Relaxed structures: MgCuAs

Films of MgCuAs with (11-20) faces were cut to different thicknesses. Each has the bulk's composition, and bare surfaces. Indices refer to the conventional cell of the ordered crystal (P3m1). The in-plane lattice was held at the bulk's, and all atoms relaxed.

MgCuAs (P3m1), relaxed in r2SCAN:
{"group": "P3m1", "cell": {"a": 4.122, "c": 7.206}, "sites": [["As", "1a", 0, 0, 0.1569], ["As", "1c", "2/3", "1/3", 0.6237], ["Cu", "1a", 0, 0, 0.8081], ["Cu", "1b", "1/3", "2/3", 0.7015], ["Mg", "1b", "1/3", "2/3", 0.3374], ["Mg", "1c", "2/3", "1/3", 0.0013]]}

MgCuAs (P3m1), relaxed in PBEsol:
{"group": "P3m1", "cell": {"a": 4.103, "c": 7.158}, "sites": [["As", "1a", 0, 0, 0.1579], ["As", "1c", "2/3", "1/3", 0.6195], ["Cu", "1a", 0, 0, 0.8073], ["Cu", "1b", "1/3", "2/3", 0.706], ["Mg", "1b", "1/3", "2/3", 0.3386], ["Mg", "1c", "2/3", "1/3", 0.9997]]}

MgCuAs (P3m1), relaxed in r2SCAN+D3(BJ)-ATM:
{"group": "P3m1", "cell": {"a": 4.102, "c": 7.144}, "sites": [["As", "1a", 0, 0, 0.3787], ["As", "1b", "1/3", "2/3", 0.8423], ["Cu", "1b", "1/3", "2/3", 0.1924], ["Cu", "1c", "2/3", "1/3", 0.2971], ["Mg", "1a", 0, 0, 0.9988], ["Mg", "1c", "2/3", "1/3", 0.6618]]}

The (11-20) surface of MgCuAs (P3m1), 4.1 Å film, relaxed in r2SCAN:
12
Lattice="7.2064 0 0 0 7.1389 0 0 0 15.0516" pbc="T T F"
As 1.02 1.04 6.297
Cu 5.856 1.113 6.532
As 4.539 3.711 6.453
Mg 7.159 3.438 6.633
Cu 5.048 5.97 6.671
Mg 2.53 6.135 7.244
Mg 2.53 2.566 7.807
Cu 5.048 2.401 8.381
Mg 7.159 7.008 8.419
Cu 5.856 4.682 8.52
As 4.539 0.141 8.598
As 1.02 4.609 8.755

The (11-20) surface of MgCuAs (P3m1), 4.1 Å film, relaxed in PBEsol:
12
Lattice="7.1576 0 0 0 7.1069 0 0 0 15.0516" pbc="T T F"
As 0.997 1.021 6.251
Cu 5.793 1.156 6.531
As 4.492 3.695 6.496
Mg 7.127 3.447 6.646
Cu 5.052 5.961 6.618
Mg 2.514 6.029 7.206
Mg 2.514 2.476 7.846
Cu 5.052 2.408 8.434
Mg 7.127 7.001 8.406
Cu 5.793 4.71 8.521
As 4.492 0.142 8.556
As 0.997 4.574 8.801

The (11-20) surface of MgCuAs (P3m1), 4.1 Å film, relaxed in r2SCAN+D3(BJ)-ATM:
12
Lattice="7.1443 0 0 0 7.1056 0 0 0 15.0516" pbc="T T F"
As 1.008 1.027 6.283
Cu 5.782 1.135 6.52
As 4.49 3.688 6.46
Mg 7.105 3.436 6.636
Cu 5.029 5.949 6.644
Mg 2.513 6.072 7.221
Mg 2.513 2.519 7.83
Cu 5.029 2.396 8.408
Mg 7.105 6.989 8.416
Cu 5.782 4.688 8.531
As 4.49 0.136 8.591
As 1.008 4.58 8.769

The (11-20) surface of MgCuAs (P3m1), 6.2 Å film, relaxed in r2SCAN:
18
Lattice="7.2064 0 0 0 7.1389 0 0 0 17.1032" pbc="T T F"
Cu 6.391 5.896 6.124
As 0.426 0.715 6.301
Mg 0.235 3.348 6.291
As 4.917 4.127 6.261
Mg 2.985 5.906 6.981
Cu 5.46 1.842 7.072
As 3.96 0.636 8.552
Mg 1.565 1.526 8.552
Cu 3.764 3.145 8.552
As 1.51 4.227 8.552
Cu 5.962 4.176 8.552
Mg 6.455 6.837 8.552
Cu 5.46 1.842 10.032
Mg 2.985 5.906 10.122
As 0.426 0.715 10.802
Mg 0.235 3.348 10.812
As 4.917 4.127 10.842
Cu 6.391 5.896 10.979

The (11-20) surface of MgCuAs (P3m1), 6.2 Å film, relaxed in PBEsol:
18
Lattice="7.1576 0 0 0 7.1069 0 0 0 17.1032" pbc="T T F"
Cu 6.339 5.844 6.133
Mg 0.261 3.346 6.233
As 0.439 0.687 6.273
As 4.86 4.085 6.308
Mg 2.897 5.949 6.953
Cu 5.487 1.816 7.122
As 3.919 0.679 8.552
Mg 1.496 1.554 8.552
Cu 3.741 3.173 8.552
Cu 6.005 4.087 8.552
As 1.47 4.246 8.552
Mg 6.411 6.736 8.552
Cu 5.487 1.816 9.981
Mg 2.897 5.949 10.15
As 0.439 0.687 10.83
As 4.86 4.085 10.795
Mg 0.261 3.346 10.87
Cu 6.339 5.844 10.97

The (11-20) surface of MgCuAs (P3m1), 6.2 Å film, relaxed in r2SCAN+D3(BJ)-ATM:
18
Lattice="7.1443 0 0 0 7.1056 0 0 0 17.1032" pbc="T T F"
Cu 6.326 5.867 6.12
As 0.465 0.692 6.297
Mg 0.239 3.332 6.266
As 4.851 4.106 6.281
Mg 2.893 5.927 6.963
Cu 5.428 1.816 7.07
As 3.935 0.634 8.552
Mg 1.55 1.543 8.552
Cu 3.746 3.151 8.552
Cu 5.968 4.121 8.552
As 1.473 4.222 8.552
Mg 6.418 6.767 8.552
Cu 5.428 1.816 10.034
Mg 2.893 5.927 10.14
As 0.465 0.692 10.806
Mg 0.239 3.332 10.837
As 4.851 4.106 10.822
Cu 6.326 5.867 10.983

The (11-20) surface of MgCuAs (P3m1), 8.2 Å film, relaxed in r2SCAN:
24
Lattice="7.2064 0 0 0 7.1389 0 0 0 19.1548" pbc="T T F"
As 0.987 1.068 6.225
As 4.551 3.607 6.482
Cu 5.804 1.158 6.643
Mg 7.151 3.439 6.567
Cu 5.181 5.861 6.706
Mg 2.587 6.175 6.907
Mg 2.366 2.291 8.197
As 4.468 0.167 8.502
Mg 0.059 7.114 8.457
Cu 4.938 2.509 8.608
As 1.135 4.709 8.56
Cu 5.871 4.714 8.7
Cu 5.871 1.144 10.455
Cu 4.938 6.078 10.547
As 1.135 1.139 10.594
Mg 0.059 3.545 10.698
As 4.468 3.737 10.653
Mg 2.366 5.861 10.958
Mg 2.587 2.605 12.247
Cu 5.181 2.292 12.448
Cu 5.804 4.728 12.512
Mg 7.151 7.009 12.588
As 4.551 0.038 12.673
As 0.987 4.637 12.93

The (11-20) surface of MgCuAs (P3m1), 8.2 Å film, relaxed in PBEsol:
24
Lattice="7.1576 0 0 0 7.1069 0 0 0 19.1548" pbc="T T F"
As 0.96 1.055 6.198
As 4.504 3.597 6.519
Cu 5.741 1.182 6.641
Mg 7.112 3.45 6.569
Cu 5.196 5.853 6.696
Mg 2.58 6.124 6.875
Mg 2.341 2.258 8.215
Mg 0.047 7.083 8.447
As 4.417 0.15 8.515
Cu 4.918 2.485 8.618
As 1.143 4.688 8.578
Cu 5.832 4.694 8.698
Cu 5.832 1.14 10.457
Cu 4.918 6.038 10.537
As 1.143 1.135 10.577
As 4.417 3.704 10.64
Mg 0.047 3.53 10.708
Mg 2.341 5.811 10.94
Mg 2.58 2.571 12.28
Cu 5.196 2.3 12.459
Cu 5.741 4.736 12.513
As 4.504 0.044 12.636
Mg 7.112 7.004 12.586
As 0.96 4.609 12.957

The (11-20) surface of MgCuAs (P3m1), 8.2 Å film, relaxed in r2SCAN+D3(BJ)-ATM:
24
Lattice="7.1443 0 0 0 7.1056 0 0 0 19.1548" pbc="T T F"
As 0.982 1.057 6.229
As 4.497 3.6 6.481
Cu 5.74 1.165 6.64
Mg 7.094 3.432 6.569
Cu 5.17 5.843 6.7
Mg 2.578 6.122 6.902
Mg 2.338 2.266 8.224
As 4.418 0.162 8.508
Mg 0.056 7.081 8.456
Cu 4.895 2.501 8.602
As 1.129 4.683 8.57
Cu 5.812 4.701 8.709
Cu 5.812 1.148 10.446
As 1.129 1.13 10.585
As 4.418 3.715 10.647
Cu 4.895 6.053 10.553
Mg 0.056 3.528 10.699
Mg 2.338 5.819 10.93
Mg 2.578 2.569 12.253
Cu 5.17 2.291 12.455
Cu 5.74 4.718 12.515
Mg 7.094 6.985 12.586
As 4.497 0.048 12.674
As 0.982 4.61 12.926
